Crystal record: Cs3Mn2NiO6 (P1)

The starting structure is that of RbMnO2 (P-1), with the Mn on one of its sites replaced by Ni, and Rb replaced by Cs.

Method
VASP relaxed the atoms and the lattice in PBE+U, with PBE PAW potentials (O, Mn_pv, Ni_pv, Cs_sv), a 520 eV cutoff, Gaussian smearing of 0.05 eV, U = 3.9 eV on Mn d, U = 6.2 eV on Ni d and 4×3×3 k-points along the computed cell's own vectors. r2SCAN was run once at that geometry, with no U, from the same starting spins. The spins are collinear and spin–orbit coupling is left out, so no moment has an orbital part. An atom's moment is the part within a sphere round it, so the atoms' moments needn't add up to the cell's. In a test, such moments on V to Ni lay typically 0.2 to 0.4 μB from measured ordered moments. In a test, a search of spin orders like the one below ended with antiparallel spins for three in four known antiferromagnets, and with parallel ones for seven in eight ferromagnets.

Computing times, on virtual CPUs of a shared Intel Xeon server
Method | k-points | Work | Runs | Total CPU time
PBE+U (VASP) | 4×3×3 | 1 cell of 24 atoms, relaxed | 14 | 22 h
r2SCAN (VASP) | 4×3×3 | 1 cell of 24 atoms, fixed geometry | 1 | 2.1 h
A total includes any relaxation, mostly from another method's geometry, and further runs for band edges, spin states, other properties or references, whose cells and meshes can differ.

The relaxed crystal lies within 0.1 Å of the higher symmetry P-1. In a test of crystals so near a higher symmetry, about one in twenty had stopped over 1 meV per atom short of its minimum. The PBE+U formation energy is against the pure elements, each relaxed by the same method but with no U on Mn or Ni. It includes the fitted corrections of Wang et al. (2021) that the Materials Project uses: −0.687 eV for each O, −1.668 eV for each Mn and −2.541 eV for each Ni. In a test on known compounds, such values lay typically 0.05 eV per atom from measured enthalpies, and over 0.18 in one case of ten. It doesn't show whether the crystal is stable against other compounds.

Structure
The crystal is triclinic, P1 (No. 1), with a = 6.877 Å, b = 8.391 Å, c = 8.596 Å, α = 77.3°, β = 88.4°, γ = 76.3°. These and the sites are of the conventional cell, and the computed one has 24 atoms.

Element | Site | Position | Spin moment in PBE+U (μB) | Spin moment in r2SCAN (μB)
O | 1a | 0.2275, 0.7673, 0.3611 | 0.00 | −0.01
O | 1a | 0.7731, 0.2329, 0.6393 | −0.03 | 0.02
O | 1a | 0.7801, 0.2422, 0.2970 | 0.04 | 0.02
O | 1a | 0.2200, 0.7571, 0.7028 | 0.08 | 0.01
O | 1a | 0.2320, 0.7605, 0.0309 | 0.04 | 0.02
O | 1a | 0.7677, 0.2407, 0.9687 | 0.04 | 0.02
O | 1a | 0.6040, 0.6113, 0.3925 | 0.05 | 0.07
O | 1a | 0.3962, 0.3875, 0.6079 | −0.08 | −0.05
O | 1a | 0.3985, 0.3984, 0.9466 | −0.03 | −0.13
O | 1a | 0.6008, 0.6026, 0.0535 | −0.03 | −0.13
O | 1a | 0.5926, 0.6160, 0.7237 | 0.13 | 0.08
O | 1a | 0.4078, 0.3847, 0.2764 | 0.09 | 0.09
Mn | 1a | 0.4111, 0.6655, 0.2140 | 3.81 | 3.64
Mn | 1a | 0.5883, 0.3354, 0.7864 | 3.81 | 3.64
Mn | 1a | 0.6007, 0.3333, 0.4509 | 3.82 | 3.65
Mn | 1a | 0.4000, 0.6647, 0.5491 | −3.80 | −3.63
Ni | 1a | 0.5979, 0.3392, 0.1166 | −1.17 | −0.82
Ni | 1a | 0.4019, 0.6615, 0.8835 | −1.18 | −0.84
Cs | 1a | 0.1746, 0.1019, 0.1108 | 0.00 | 0.00
Cs | 1a | 0.8249, 0.8987, 0.8887 | 0.00 | 0.00
Cs | 1a | 0.8114, 0.8828, 0.4425 | 0.00 | 0.00
Cs | 1a | 0.1889, 0.1161, 0.5580 | 0.00 | 0.00
Cs | 1a | 0.0158, 0.4748, 0.7675 | 0.00 | 0.00
Cs | 1a | 0.9842, 0.5249, 0.2317 | 0.00 | 0.00

Results
Property | Method and value
Net spin moment of the 24-atom cell | PBE+U gives 6.00 μB, r2SCAN gives 6.00 μB
Formation energy | PBE+U gives −1.680 eV/atom
Volume | PBE+U gives 19.58 Å³ per atom

In PBE+U the state given has antiparallel spins that don't cancel, and a gap at the computed k-points. Its spins started with sizes of 5 μB on Mn and 3 μB on Ni. The crystal was first relaxed from a start with parallel spins, and two other patterns of signs were then tried at that geometry. The lower lay 24 meV per atom of Mn or Ni below the first state, so it was relaxed in its turn and is the one given. The first had parallel spins, with a net moment of 18.00 μB for this cell. An order that wasn't tried may lie lower. The relaxation kept the symmetry of the atoms and their starting spins. Any distortions of under 0.02 Å were then averaged out. The crystal started in the space group P-1 and ended in P1. That change may belong to this one state at 0 K, and need not be seen in a sample.